Relaxed structures: Ru11Pt

In Ru11Pt, every Pt atom was replaced by Ni, Rh or Ir. Each began in the structure of Ru11Pt, and the atoms and the lattice relaxed within its symmetry.

Ru11Pt (Pmm2), relaxed in RPBE:
{"group": "Pmm2", "cell": {"a": 2.74, "b": 13.015, "c": 4.751}, "sites": [["Pt", "1a", 0, 0, 0.3331], ["Ru", "1b", 0, 0.5, 0.6671], ["Ru", "1c", 0.5, 0, 0.8339], ["Ru", "1d", 0.5, 0.5, 0.1662], ["Ru", "2g", 0, 0.1697, 0.6678], ["Ru", "2g", 0, 0.3343, 0.3333], ["Ru", "2h", 0.5, 0.1722, 0.1657], ["Ru", "2h", 0.5, 0.3334, 0.833]]}

Ru11Ni (Pmm2), relaxed in RPBE:
{"group": "Pmm2", "cell": {"a": 2.73, "b": 12.861, "c": 4.711}, "sites": [["Ni", "1a", 0, 0, 0.3334], ["Ru", "1b", 0, 0.5, 0.6671], ["Ru", "1c", 0.5, 0, 0.8336], ["Ru", "1d", 0.5, 0.5, 0.1661], ["Ru", "2g", 0, 0.1652, 0.6624], ["Ru", "2g", 0, 0.332, 0.3323], ["Ru", "2h", 0.5, 0.1655, 0.172], ["Ru", "2h", 0.5, 0.3308, 0.8332]]}

Ru11Ni (Pmm2), relaxed in r2SCAN:
{"group": "Pmm2", "cell": {"a": 2.699, "b": 12.697, "c": 4.654}, "sites": [["Ni", "1a", 0, 0, 0.3334], ["Ru", "1b", 0, 0.5, 0.6672], ["Ru", "1c", 0.5, 0, 0.8335], ["Ru", "1d", 0.5, 0.5, 0.166], ["Ru", "2g", 0, 0.1649, 0.6621], ["Ru", "2g", 0, 0.3318, 0.332], ["Ru", "2h", 0.5, 0.1648, 0.1727], ["Ru", "2h", 0.5, 0.3305, 0.8332]]}

Ru11Rh (Pmm2), relaxed in RPBE:
{"group": "Pmm2", "cell": {"a": 2.733, "b": 12.952, "c": 4.741}, "sites": [["Rh", "1a", 0, 0, 0.3327], ["Ru", "1b", 0, 0.5, 0.6668], ["Ru", "1c", 0.5, 0, 0.8339], ["Ru", "1d", 0.5, 0.5, 0.1664], ["Ru", "2g", 0, 0.1675, 0.6669], ["Ru", "2g", 0, 0.3334, 0.3329], ["Ru", "2h", 0.5, 0.1688, 0.1668], ["Ru", "2h", 0.5, 0.3329, 0.8334]]}

Ru11Rh (Pmm2), relaxed in r2SCAN:
{"group": "Pmm2", "cell": {"a": 2.702, "b": 12.797, "c": 4.687}, "sites": [["Rh", "1a", 0, 0, 0.3327], ["Ru", "1b", 0, 0.5, 0.6669], ["Ru", "1c", 0.5, 0, 0.8339], ["Ru", "1d", 0.5, 0.5, 0.1663], ["Ru", "2g", 0, 0.1674, 0.6668], ["Ru", "2g", 0, 0.3334, 0.3329], ["Ru", "2h", 0.5, 0.1687, 0.167], ["Ru", "2h", 0.5, 0.3328, 0.8335]]}

Ru11Ir (Pmm2), relaxed in RPBE:
{"group": "Pmm2", "cell": {"a": 2.735, "b": 12.96, "c": 4.745}, "sites": [["Ir", "1a", 0, 0, 0.333], ["Ru", "1b", 0, 0.5, 0.6667], ["Ru", "1c", 0.5, 0, 0.8331], ["Ru", "1d", 0.5, 0.5, 0.1666], ["Ru", "2g", 0, 0.168, 0.6676], ["Ru", "2g", 0, 0.3336, 0.333], ["Ru", "2h", 0.5, 0.1683, 0.1663], ["Ru", "2h", 0.5, 0.3333, 0.8335]]}

Ru11Ir (Pmm2), relaxed in r2SCAN:
{"group": "Pmm2", "cell": {"a": 2.704, "b": 12.809, "c": 4.692}, "sites": [["Ir", "1a", 0, 0, 0.3329], ["Ru", "1b", 0, 0.5, 0.6667], ["Ru", "1c", 0.5, 0, 0.8331], ["Ru", "1d", 0.5, 0.5, 0.1665], ["Ru", "2g", 0, 0.1681, 0.6676], ["Ru", "2g", 0, 0.3336, 0.333], ["Ru", "2h", 0.5, 0.1684, 0.1663], ["Ru", "2h", 0.5, 0.3333, 0.8335]]}
